Orthorhombic W2TiVO8 from first principles

The starting structure is that of TiO2 (P4_2/mnm), with 1/2 of the Ti replaced by W and 1/4 of the Ti replaced by V in one ordered arrangement.

How was it computed?
Our DFT code relaxed the cell in PBE, with our DFT code's soft PAW datasets, plane waves to 420 eV, Gaussian smearing of 0.1 eV. That geometry also served for LDA+U (VASP; U = 4.2 eV on Ti d, U = 4 eV on V d). A copy was also relaxed with the machine-learned potential PET-OMat-S.

Computing times, on virtual CPUs of a shared Intel Xeon (Granite Rapids) server
Method | k-points | One run
PBE (our DFT code) | 7×7×7 | 2 min on 2 CPUs
LDA+U (VASP) | 7×7×7 | not given
r2SCAN (our DFT code) | 7×7×7 | 2.2 min on 4 CPUs
HSE06 (our DFT code) | 4×4×4 | 2.5 min on 6 CPUs
PET-OMat-S | n/a | under 1 s on 1 CPU
One run is the wall time to compute the 12-atom cell from scratch, at fixed geometry with those k-points, plus any analysis of its bands, orbitals and charges, which differs between methods.

Bulk W2TiVO8 was computed with parallel spins. At its relaxed geometry under PBE, the lower of two antiparallel starts ends about 55 meV per magnetic atom lower, so the moment, gap and stability given are not the ground state's. The k-mesh alone can make changes of about 3% in the density of states, so its trend here is hardly resolved.

Where are the atoms?
{"space_group": "Immm (No. 71)", "abc_angstrom": [5.761, 6.646, 6.859], "angles": [90, 90, 90], "sites": [["O", "8n", 0.256, 0.2937, 0], ["O", "4j", 0.5, 0, 0.2191], ["O", "4i", 0, 0, 0.195], ["Ti", "2c", 0, 0, 0.5], ["V", "2d", 0, 0.5, 0], ["W", "4e", 0.2713, 0, 0]]}

What does the calculation predict?
Property | Method and value
Formation energy (eV/atom) | PBE gives −2.310
Spin moment per atom (μB) | PBE gives 0.20, LDA+U gives 0.20
Volume per atom (Å³) | PBE gives 10.94, PET-OMat-S gives 11.50
Bulk modulus (GPa) | PBE gives 220, PET-OMat-S gives 206

It has no band gap in PBE, and the states at the Fermi level are mainly V d and W d.

What is known of its stability?
At 0 K, PBE finds no imaginary vibration at the zone centre.